Relaxed structures: Ga4PAsSb2

One point defect at a time was put into Ga4PAsSb2: Ga-on-P antisite; As-on-Sb antisite (site 2 of 2). The perfect cell has 32 atoms. Its lattice was held, and the atoms relaxed.

A neutral Ga-on-P antisite in Ga4PAsSb2 (P3m1), 32-atom cell, relaxed in PBEsol (VASP):
{"group": "P3m1", "cell": {"a": 8.229, "c": 13.572}, "sites": [["As", "1b", "1/3", "2/3", 0.1757], ["As", "3d", 0.3375, 0.1688, 0.1782], ["Ga", "1a", 0, 0, 0.2315], ["Ga", "1a", 0, 0, 0.7742], ["Ga", "1a", 0, 0, 0.9476], ["Ga", "1b", "1/3", "2/3", 0.5077], ["Ga", "1b", "1/3", "2/3", 0.9935], ["Ga", "3d", 0.0013, 0.5006, 0.234], ["Ga", "3d", 0.335, 0.1675, 0.996], ["Ga", "3d", 0.3364, 0.1682, 0.5008], ["Ga", "3d", 0.5016, 0.0031, 0.7733], ["P", "3d", 0.5012, 0.0025, 0.9457], ["Sb", "1a", 0, 0, 0.4281], ["Sb", "1b", "1/3", "2/3", 0.6996], ["Sb", "3d", 0.0044, 0.5022, 0.4284], ["Sb", "3d", 0.333, 0.1665, 0.6923]]}

A neutral As-on-Sb antisite (site 2 of 2) in Ga4PAsSb2 (P3m1), 32-atom cell, relaxed in PBEsol (VASP):
{"group": "P3m1", "cell": {"a": 8.229, "c": 13.572}, "sites": [["As", "1a", 0, 0, 0.177], ["As", "1a", 0, 0, 0.7006], ["As", "3d", 0.0016, 0.5008, 0.1774], ["Ga", "1a", 0, 0, 0.5168], ["Ga", "1a", 0, 0, 0.9945], ["Ga", "1c", "2/3", "1/3", 0.2314], ["Ga", "1c", "2/3", "1/3", 0.7714], ["Ga", "3d", 0.001, 0.5005, 0.9937], ["Ga", "3d", 0.1607, 0.3214, 0.7673], ["Ga", "3d", 0.1658, 0.3316, 0.2349], ["Ga", "3d", 0.5003, 0.0006, 0.5027], ["P", "1c", "2/3", "1/3", 0.9454], ["P", "3d", 0.1657, 0.3314, 0.9424], ["Sb", "1c", "2/3", "1/3", 0.4274], ["Sb", "3d", 0.1641, 0.3282, 0.4322], ["Sb", "3d", 0.5003, 0.0005, 0.696]]}
